Crystal record: Hf4Ti2SiGeO16 (Pmmm)

Hf4Ti2SiGeO16 was modelled from Hf2SnSiO8 (Immm; itself made from SnO2 by substitution) by replacing 50% of the Si by Ge in an ordered pattern, then replacing Sn by Ti.

Method
The geometry is from PBE (GPAW, 800 eV cutoff) under symmetry constraints. Single-point runs followed with r2SCAN (VASP). Values from the machine-learned potential MACE-MPA-0 follow a separate relaxation.

Computing times, on virtual CPUs of a shared server
Method | k-points | One run
PBE (GPAW) | 3×3×3 | 3.6 min on 8 CPUs
r2SCAN (VASP) | 3×3×3 | not given
MACE-MPA-0 | n/a | 1.4 s on 1 CPU
One run is the wall time to compute the 24-atom cell from scratch, at fixed geometry with those k-points, plus any analysis of its bands, orbitals and charges, which differs between methods.

Properties
Property | PBE | MACE-MPA-0 | r2SCAN
Band gap (eV) | 1.50 | n/a | 1.89
Formation energy (eV/atom) | −2.900 | −3.142 | n/a
Volume per atom (Å³) | 11.34 | 11.20 | n/a
Bulk modulus (GPa) | n/a | 208 | n/a
Harmonic-mean electron mass (m_e) | 1.131 | n/a | 1.273

In PBE the gap is direct in this ordered cell; the valence edge is mainly O p; the conduction edge is mainly Ti d.

Stability
At 0 K, MACE-MPA-0 finds it unstable, with imaginary vibration at the zone centre (down to 81i cm⁻¹).

Structure
data_Hf4Ti2SiGeO16
_symmetry_space_group_name_H-M 'Pmmm'
_symmetry_Int_Tables_number 47
_cell_length_a 6.188
_cell_length_b 6.596
_cell_length_c 6.667
_cell_angle_alpha 90
_cell_angle_beta 90
_cell_angle_gamma 90
loop_
_atom_site_label
_atom_site_fract_x
_atom_site_fract_y
_atom_site_fract_z
O1 0 0.2068 0
O2 0.5 0.2928 0.5
O3 0.2714 0.5 0.1807
O4 0.2417 0 0.3146
O5 0.5 0.2155 0
O6 0 0.2928 0.5
Ge1 0 0 0.5
Si1 0.5 0.5 0
Ti1 0 0.5 0
Ti2 0.5 0 0.5
Hf1 0.2519 0 0
Hf2 0.2521 0.5 0.5